Relaxed structures: ScAl4N5

In ScAl4N5, one Sc atom in 5 was replaced by Sr or Er. All runs used one cell of 50 atoms, in which the atoms and the lattice relaxed.

ScAl4N5 (I-4m2), relaxed in PBEsol:
{"group": "I-4m2", "cell": {"a": 3.156, "c": 22.438}, "sites": [["Al", "4e", 0, 0, 0.2024], ["Al", "4e", 0, 0, 0.3932], ["N", "2c", 0, 0.5, 0.25], ["N", "4f", 0, 0.5, 0.0587], ["N", "4f", 0, 0.5, 0.6547], ["Sc", "2a", 0, 0, 0]]}

Sr substituting for Sc in ScAl4N5 (I-4m2), 1 in 5, spin-polarized, relaxed in PBEsol:
{"group": "I-4", "cell": {"a": 7.085, "c": 22.638}, "sites": [["Al", "4e", 0, 0, 0.202], ["Al", "4e", 0, 0, 0.3924], ["Al", "8g", 0.1004, 0.7015, 0.2967], ["Al", "8g", 0.1008, 0.6954, 0.1093], ["Al", "8g", 0.1012, 0.7003, 0.7031], ["Al", "8g", 0.1035, 0.6951, 0.8911], ["N", "2d", 0, 0.5, 0.75], ["N", "4f", 0, 0.5, 0.1579], ["N", "4f", 0, 0.5, 0.559], ["N", "8g", 0.0965, 0.1979, 0.6565], ["N", "8g", 0.0994, 0.2009, 0.845], ["N", "8g", 0.1003, 0.1992, 0.2495], ["N", "8g", 0.1052, 0.1977, 0.4406], ["N", "8g", 0.1122, 0.2257, 0.0658], ["Sc", "8g", 0.0935, 0.7009, 0.4994], ["Sr", "2a", 0, 0, 0]]}

Sr substituting for Sc in ScAl4N5 (I-4m2), 1 in 5, spin-polarized, relaxed in r2SCAN:
{"group": "I-4", "cell": {"a": 7.081, "c": 22.658}, "sites": [["Al", "4e", 0, 0, 0.2022], ["Al", "4e", 0, 0, 0.3921], ["Al", "8g", 0.1003, 0.7014, 0.2965], ["Al", "8g", 0.1007, 0.6955, 0.1097], ["Al", "8g", 0.101, 0.7004, 0.7033], ["Al", "8g", 0.1035, 0.6952, 0.8907], ["N", "2d", 0, 0.5, 0.75], ["N", "4f", 0, 0.5, 0.158], ["N", "4f", 0, 0.5, 0.5595], ["N", "8g", 0.0965, 0.198, 0.6567], ["N", "8g", 0.0995, 0.2009, 0.8448], ["N", "8g", 0.1003, 0.1993, 0.2495], ["N", "8g", 0.1048, 0.1981, 0.4402], ["N", "8g", 0.1118, 0.2247, 0.0665], ["Sc", "8g", 0.0941, 0.7008, 0.4993], ["Sr", "2a", 0, 0, 0]]}

Er substituting for Sc in ScAl4N5 (I-4m2), 1 in 5, spin-polarized, relaxed in PBEsol:
{"group": "I-4", "cell": {"a": 7.074, "c": 22.508}, "sites": [["Al", "4e", 0, 0, 0.2023], ["Al", "4e", 0, 0, 0.3928], ["Al", "8g", 0.1001, 0.7004, 0.2973], ["Al", "8g", 0.1004, 0.7002, 0.7027], ["Al", "8g", 0.1005, 0.6982, 0.1078], ["Al", "8g", 0.1014, 0.698, 0.8923], ["Er", "2a", 0, 0, 0], ["N", "2d", 0, 0.5, 0.75], ["N", "4f", 0, 0.5, 0.1558], ["N", "4f", 0, 0.5, 0.5589], ["N", "8g", 0.0988, 0.1993, 0.6554], ["N", "8g", 0.0997, 0.2003, 0.8451], ["N", "8g", 0.1001, 0.1998, 0.2498], ["N", "8g", 0.1027, 0.1986, 0.441], ["N", "8g", 0.1045, 0.2095, 0.0612], ["Sc", "8g", 0.0961, 0.7006, 0.4998]]}

Er substituting for Sc in ScAl4N5 (I-4m2), 1 in 5, spin-polarized, relaxed in r2SCAN:
{"group": "I-4", "cell": {"a": 7.071, "c": 22.512}, "sites": [["Al", "4e", 0, 0, 0.2024], ["Al", "4e", 0, 0, 0.3923], ["Al", "8g", 0.1001, 0.7004, 0.2971], ["Al", "8g", 0.1003, 0.6982, 0.1082], ["Al", "8g", 0.1004, 0.7001, 0.7028], ["Al", "8g", 0.1017, 0.698, 0.8919], ["Er", "2a", 0, 0, 0], ["N", "2d", 0, 0.5, 0.75], ["N", "4f", 0, 0.5, 0.1561], ["N", "4f", 0, 0.5, 0.5595], ["N", "8g", 0.0988, 0.1992, 0.6557], ["N", "8g", 0.0997, 0.2003, 0.8449], ["N", "8g", 0.1001, 0.1998, 0.2498], ["N", "8g", 0.1029, 0.1986, 0.4404], ["N", "8g", 0.1046, 0.2097, 0.0617], ["Sc", "8g", 0.0956, 0.7007, 0.4997]]}
